Relaxed structures: SiC

Shear strain was applied to SiC between [1-100] and [11-20]. The strain is the decrease of the right angle between them, in hundredths of a radian. Only the atoms relaxed in the strained cells.

SiC (P63mc), +3% shear strain between [1-100] and [11-20], relaxed in HSE06 (VASP):
{"group": "P2_1", "cell": {"a": 3.031, "b": 10.051, "c": 3.071, "beta": 118.71}, "sites": [["C", "2a", 0.0001, 0.8126, 0.0001], ["C", "2a", 0.3338, 0.5619, 0.6585], ["Si", "2a", 0.0003, 0.5, 0.9965], ["Si", "2a", 0.3336, 0.75, 0.6623]]}

SiC (P63mc), +3% shear strain between [1-100] and [11-20], relaxed in PBEsol (GPAW):
{"group": "P2_1", "cell": {"a": 3.043, "b": 10.094, "c": 3.084, "beta": 118.71}, "sites": [["C", "2a", 0.0001, 0.8126, 0.0001], ["C", "2a", 0.3339, 0.5619, 0.6583], ["Si", "2a", 0.0003, 0.5, 0.9965], ["Si", "2a", 0.3336, 0.75, 0.6621]]}

SiC (P63mc), +4.5% shear strain between [1-100] and [11-20], relaxed in HSE06 (VASP):
{"group": "P2_1", "cell": {"a": 3.011, "b": 10.051, "c": 3.072, "beta": 118.05}, "sites": [["C", "2a", 0.0002, 0.8126, 0.0002], ["C", "2a", 0.3344, 0.5619, 0.6546], ["Si", "2a", 0.0006, 0.5, 0.9948], ["Si", "2a", 0.334, 0.75, 0.6603]]}

SiC (P63mc), +4.5% shear strain between [1-100] and [11-20], relaxed in PBEsol (GPAW):
{"group": "P2_1", "cell": {"a": 3.024, "b": 10.094, "c": 3.084, "beta": 118.05}, "sites": [["C", "2a", 0.0002, 0.8126, 0.0002], ["C", "2a", 0.3345, 0.5619, 0.6543], ["Si", "2a", 0.0006, 0.5, 0.9948], ["Si", "2a", 0.334, 0.75, 0.6599]]}
